Relaxed structures: In5Al3N8

The Al and In atoms of In5Al3N8 were arranged in different patterns on the sites that they share. All patterns used one cell of 16 atoms with 8 of these sites, and the atoms and the lattice relaxed.

In5Al3N8 (C2/m), C2/m order with 50% unlike pairs, relaxed in r2SCAN (VASP):
{"group": "C2/m", "cell": {"a": 10.947, "b": 6.292, "c": 5.431, "beta": 109.29}, "sites": [["Al", "2d", 0, 0.5, 0.5], ["Al", "4g", 0, 0.2546, 0], ["In", "2c", 0, 0, 0.5], ["In", "4f", 0.25, 0.25, 0.5], ["In", "4i", 0.2497, 0.5, 0.0044], ["N", "4i", 0.109, 0.5, 0.2447], ["N", "4i", 0.1144, 0, 0.2232], ["N", "8j", 0.1125, 0.2645, 0.7505]]}

In5Al3N8 (C2/m), C2/m order with 50% unlike pairs, relaxed in PBEsol (VASP):
{"group": "C2/m", "cell": {"a": 10.932, "b": 6.285, "c": 5.427, "beta": 109.31}, "sites": [["Al", "2d", 0, 0.5, 0.5], ["Al", "4g", 0, 0.2542, 0], ["In", "2c", 0, 0, 0.5], ["In", "4f", 0.25, 0.25, 0.5], ["In", "4i", 0.2499, 0.5, 0.0051], ["N", "4i", 0.1089, 0.5, 0.2447], ["N", "4i", 0.1143, 0, 0.2229], ["N", "8j", 0.1125, 0.2646, 0.7504]]}

In5Al3N8 (C2/m), C2/m order with 58% unlike pairs, unstable to distortion according to a learned potential, relaxed in r2SCAN (VASP):
{"group": "C2/m", "cell": {"a": 10.934, "b": 6.518, "c": 5.482, "beta": 105.83}, "sites": [["Al", "2c", 0, 0, 0.5], ["Al", "4i", 0.2106, 0, 0.9221], ["In", "2d", 0, 0.5, 0.5], ["In", "4f", 0.25, 0.25, 0.5], ["In", "4g", 0, 0.2523, 0], ["N", "4i", 0.1396, 0.5, 0.2132], ["N", "4i", 0.1473, 0, 0.2154], ["N", "8j", 0.1063, 0.2124, 0.7126]]}

In5Al3N8 (C2/m), C2/m order with 58% unlike pairs, unstable to distortion according to a learned potential, relaxed in PBEsol (VASP):
{"group": "C2/m", "cell": {"a": 10.943, "b": 6.474, "c": 5.482, "beta": 106.85}, "sites": [["Al", "2c", 0, 0, 0.5], ["Al", "4i", 0.2153, 0, 0.9315], ["In", "2d", 0, 0.5, 0.5], ["In", "4f", 0.25, 0.25, 0.5], ["In", "4g", 0, 0.2513, 0], ["N", "4i", 0.1389, 0.5, 0.2138], ["N", "4i", 0.1461, 0, 0.2184], ["N", "8j", 0.1083, 0.215, 0.7169]]}

In5Al3N8 (P1), relaxed in r2SCAN (VASP):
16
Lattice="-4.7465 -2.3207 -2.5091 -5.7171 -2.537 4.1692 -1.4535 5.6082 -0.0379" pbc="T T T"
In -5.627 -0.218 -2.052
N -6.796 0.629 -0.49
Al -6.657 2.489 -0.412
N -4.788 2.893 -0.241
In -3.064 -0.552 0.016
N -1.054 -0.029 0.529
Al -8.245 -2.953 0.893
N -9.875 0.741 0.92
N -6.375 -2.532 1.025
In -6.217 -0.399 1.288
In -4.052 2.246 1.714
N -4.166 0.075 1.774
N -9.272 -2.101 2.285
Al -9.313 -0.19 2.505
N -7.523 0.286 2.841
In -7.135 2.395 2.933

In5Al3N8 (P1), relaxed in PBEsol (VASP):
16
Lattice="-4.7407 -2.3123 -2.5007 -5.7138 -2.5299 4.164 -1.4592 5.6048 -0.0393" pbc="T T T"
In -5.625 -0.211 -2.045
N -6.795 0.631 -0.486
Al -6.656 2.497 -0.406
N -4.786 2.901 -0.235
In -3.063 -0.547 0.018
N -1.055 -0.026 0.524
Al -8.241 -2.943 0.896
N -9.874 0.746 0.916
N -6.37 -2.52 1.032
In -6.212 -0.391 1.288
In -4.054 2.247 1.711
N -4.167 0.083 1.766
N -9.271 -2.095 2.29
Al -9.31 -0.182 2.505
N -7.515 0.295 2.837
In -7.137 2.4 2.929
